Crystal record: Eu2SeTe (Pmmn)

Eu2SeTe was modelled from Pb2SeTe (Pmmn; itself made from PbTe by substitution) by replacing Pb by Sn, then replacing Sn by Eu.

PBEsol: plane-wave DFT (our DFT code), gave the structure
PET-OMat-S: machine-learned potential, relaxed for itself
r2SCAN: meta-GGA DFT (VASP), relaxed for itself

Computing times, on virtual CPUs of a shared AMD EPYC server
Method | k-points | One run
PBEsol (our DFT code) | 7×5×4 | 2.2 min on 1 CPU
r2SCAN (VASP) | 7×5×4 | not given
HSE06 (our DFT code) | 7×5×4 | 83 s on 16 CPUs
sX-LDA (VASP) | 4×3×2 | not given
PET-OMat-S | n/a | under 1 s on 1 CPU
One run is the wall time to compute the 8-atom cell from scratch, at fixed geometry with those k-points, plus any analysis of its bands, orbitals and charges, which differs between methods.

PBEsol: Without U the 4f levels lie too near the Fermi level. r2SCAN: Without U the 4f levels lie too near the Fermi level. The density of states is a broadened average over interpolated bands, and can be 20% or more from the value at the Fermi level itself. Bulk Eu2SeTe was computed with parallel spins. At its relaxed geometry under PBEsol, the lower of two antiparallel starts ends within 15 meV per magnetic atom, so the true order is left open.

{"space_group": "Pmmn (No. 59, origin choice 1)", "abc_angstrom": [4.351, 6.203, 8.766], "angles": [90, 90, 90], "sites": [["Se", "2a", 0, 0, 0.8776], ["Te", "2a", 0, 0, 0.3748], ["Eu", "2b", 0, 0.5, 0.3597], ["Eu", "2b", 0.5, 0, 0.1121]]}

Property | Method and value
Formation energy (eV/atom) | PBEsol gives −1.884, PET-OMat-S gives −1.871, r2SCAN gives −2.147
Spin moment per atom (μB) | PBEsol gives 3.48, r2SCAN gives 3.50
Volume per atom (Å³) | PBEsol gives 29.58, PET-OMat-S gives 31.99, r2SCAN gives 31.64
Bulk modulus (GPa) | PBEsol gives 44, PET-OMat-S gives 38
Density of states at E_F (states/eV per atom) | PBEsol gives 1.74, r2SCAN gives 1.51
Shear modulus (GPa) | PBEsol gives 30, PET-OMat-S gives 26

It has no band gap in PBEsol, and the states at the Fermi level are mainly Eu f. In VASP, PBEsol gives a density of states at E_F of 1.94 states/eV per atom.

At 0 K, PBEsol finds no imaginary vibration at the zone centre.